Relaxed structures: LaRhPtAl2

Films of LaRhPtAl2 with (100) faces were cut to different thicknesses. Each has the bulk's composition, and bare surfaces. Indices refer to the conventional cell of the ordered crystal (P4/nmm). The in-plane lattice was held at the bulk's, and all atoms relaxed.

LaRhPtAl2 (P4/nmm), relaxed in r2SCAN (VASP):
{"group": "P4/nmm", "origin": 2, "cell": {"a": 4.362, "c": 10.038}, "sites": [["Al", "2b", 0.25, 0.75, 0.5], ["Al", "2c", 0.25, 0.25, 0.116], ["La", "2c", 0.25, 0.25, 0.7597], ["Pt", "2c", 0.25, 0.25, 0.3672], ["Rh", "2a", 0.25, 0.75, 0]]}

LaRhPtAl2 (P4/nmm), relaxed in PBEsol (VASP):
{"group": "P4/nmm", "origin": 2, "cell": {"a": 4.326, "c": 10.012}, "sites": [["Al", "2b", 0.25, 0.75, 0.5], ["Al", "2c", 0.25, 0.25, 0.117], ["La", "2c", 0.25, 0.25, 0.7606], ["Pt", "2c", 0.25, 0.25, 0.3667], ["Rh", "2a", 0.25, 0.75, 0]]}

The (100) surface of LaRhPtAl2 (P4/nmm), 4.3 Å film, relaxed in r2SCAN (VASP):
10
Lattice="4.3617 0 0 0 10.0366 0 0 0 15.1633" pbc="T T F"
La 0 8.581 5.967
Rh 2.181 0.572 6.762
Al 0 1.712 6.805
Al 2.181 3.476 6.756
Pt 2.181 5.995 7.483
Pt 0 4.042 7.68
Al 0 6.56 8.408
Al 2.181 8.324 8.358
Rh 0 9.465 8.402
La 2.181 1.456 9.197

The (100) surface of LaRhPtAl2 (P4/nmm), 4.3 Å film, relaxed in PBEsol (VASP):
10
Lattice="4.3263 0 0 0 10.0119 0 0 0 15.1633" pbc="T T F"
La 0 8.531 6.003
Al 2.163 3.475 6.722
Rh 2.163 0.528 6.752
Al 0 1.694 6.792
Pt 2.163 5.978 7.486
Pt 0 4.034 7.677
Al 0 6.537 8.441
Al 2.163 8.318 8.371
Rh 0 9.484 8.411
La 2.163 1.481 9.16

The (100) surface of LaRhPtAl2 (P4/nmm), 6.5 Å film, relaxed in r2SCAN (VASP):
15
Lattice="4.3617 0 0 0 10.0366 0 0 0 17.3265" pbc="T T F"
Al 0 1.159 6.29
Rh 2.181 0.036 6.603
Pt 0 3.648 6.604
Al 2.181 4.875 6.649
La 0 7.826 6.595
La 2.181 2.274 8.663
Al 0 5.032 8.663
Pt 2.181 6.385 8.663
Al 2.181 8.881 8.663
Rh 0 10.029 8.663
Rh 2.181 0.036 10.723
Pt 0 3.648 10.722
Al 2.181 4.875 10.677
La 0 7.826 10.732
Al 0 1.159 11.037

The (100) surface of LaRhPtAl2 (P4/nmm), 6.5 Å film, relaxed in PBEsol (VASP):
15
Lattice="4.3263 0 0 0 10.0119 0 0 0 17.3265" pbc="T T F"
Al 0 1.155 6.3
Rh 2.163 0.009 6.606
Pt 0 3.627 6.623
Al 2.163 4.867 6.64
La 0 7.823 6.614
Rh 0 0 8.663
La 2.163 2.286 8.663
Al 0 5.033 8.663
Pt 2.163 6.377 8.663
Al 2.163 8.853 8.663
Rh 2.163 0.009 10.721
Pt 0 3.627 10.703
Al 2.163 4.867 10.686
La 0 7.823 10.712
Al 0 1.155 11.026

The (100) surface of LaRhPtAl2 (P4/nmm), 8.7 Å film, relaxed in r2SCAN (VASP):
20
Lattice="4.3617 0 0 0 10.0366 0 0 0 19.4898" pbc="T T F"
Al 0 1.142 6.309
Rh 2.181 0.034 6.622
Al 2.181 4.86 6.584
La 0 7.794 6.613
Pt 0 3.637 6.65
La 2.181 2.331 8.599
Pt 2.181 6.372 8.551
Rh 0 10.02 8.635
Al 2.181 8.874 8.692
Al 0 5.003 8.77
Al 2.181 5.033 10.72
Al 0 1.162 10.798
Rh 2.181 0.017 10.855
Pt 0 3.665 10.939
La 0 7.705 10.891
Pt 2.181 6.4 12.84
La 2.181 2.242 12.877
Al 0 5.177 12.906
Rh 0 10.002 12.868
Al 2.181 8.895 13.181

The (100) surface of LaRhPtAl2 (P4/nmm), 8.7 Å film, relaxed in PBEsol (VASP):
20
Lattice="4.3263 0 0 0 10.0119 0 0 0 19.4898" pbc="T T F"
Al 0 1.118 6.312
Al 2.163 4.835 6.569
Pt 0 3.6 6.67
La 0 7.777 6.652
Rh 2.163 9.993 6.652
Pt 2.163 6.344 8.544
La 2.163 2.322 8.577
Rh 0 9.986 8.632
Al 2.163 8.825 8.735
Al 0 4.987 8.773
Al 2.163 5.025 10.717
Al 0 1.187 10.755
Rh 2.163 0.026 10.858
Pt 0 3.667 10.945
La 0 7.69 10.912
Rh 0 0.018 12.837
La 2.163 2.234 12.837
Pt 2.163 6.411 12.82
Al 0 5.177 12.921
Al 2.163 8.894 13.178
